Hexagonal Tb2Co12P7 from first principles

The starting structure is Materials Project mp-980937.

Method
VASP relaxed the atoms and the lattice in PBE, with PBE PAW potentials (P, Co, Tb_3), a 520 eV cutoff, Gaussian smearing of 0.1 eV and 4×4×7 k-points along the computed cell's own vectors. The spins are collinear and spin–orbit coupling is left out, so no moment has an orbital part. An atom's moment is the part within a sphere round it, so the atoms' moments needn't add up to the cell's. In a test, such moments on V to Ni lay typically 0.2 to 0.4 μB from measured ordered moments. In a test, a search of spin orders like the one below ended with antiparallel spins for three in four known antiferromagnets, and with parallel ones for seven in eight ferromagnets.

Computing times, on virtual CPUs of a shared Intel Xeon server
Method | k-points | Work | Runs | Total CPU time
PBE (VASP) | 4×4×7 | 1 cell of 21 atoms, relaxed | 4 | 5.4 h
A total includes any relaxation, mostly from another method's geometry, and further runs for band edges, spin states, other properties or references, whose cells and meshes can differ.

The 4f electrons of Tb are frozen in the core, as in Tb³⁺, so no computed moment includes theirs. By Hund's rules the free ion has 9 μB, from spin and orbit together, and a crystal's field can lower that. The PBE formation energy is against the pure elements, each relaxed by the same method, and has no fitted corrections. In a test on known compounds, such values lay typically 0.05 eV per atom from measured enthalpies, and over 0.18 in one case of ten. It doesn't show whether the crystal is stable against other compounds.

Results
Net spin moment of the 21-atom cell, without the 4f electrons of Tb: PBE gives 5.01 μB
Formation energy: PBE gives −0.809 eV/atom
Volume: PBE gives 12.02 Å³ per atom

In PBE the state given has parallel spins, and no gap or one of under 0.1 eV. Its spins started with sizes of 2.5 μB on Co. The crystal was first relaxed from a start with parallel spins, and two other patterns of signs were then tried at that geometry. The first state is the one given. The nearest other had antiparallel spins that don't cancel, with a net moment of 2.02 μB for this cell, and lay 10 meV per atom of Co above it. An order that wasn't tried may lie lower. The relaxation kept the symmetry of the atoms and their starting spins. Any distortions of under 0.02 Å were then averaged out.

Structure
The crystal is hexagonal, P-6 (No. 174), with a = 9.011 Å, c = 3.589 Å. These and the sites are of the conventional cell, and the computed one has 21 atoms.

Element | Site | Position | Spin moment in PBE, without the 4f electrons of Tb (μB)
P | 3k | 0.4436, 0.0685, 1/2 | 0.00
P | 1c | 1/3, 2/3, 0 | −0.02
P | 3j | 0.2214, 0.2610, 0 | 0.00
Co | 3j | 0.2740, 0.0411, 0 | 0.38
Co | 3k | 0.3855, 0.2845, 1/2 | 0.24
Co | 3j | 0.0611, 0.5476, 0 | 0.33
Co | 3k | 0.2019, 0.4324, 1/2 | 0.78
Tb | 1e | 2/3, 1/3, 0 | −0.01
Tb | 1b | 0, 0, 1/2 | 0.00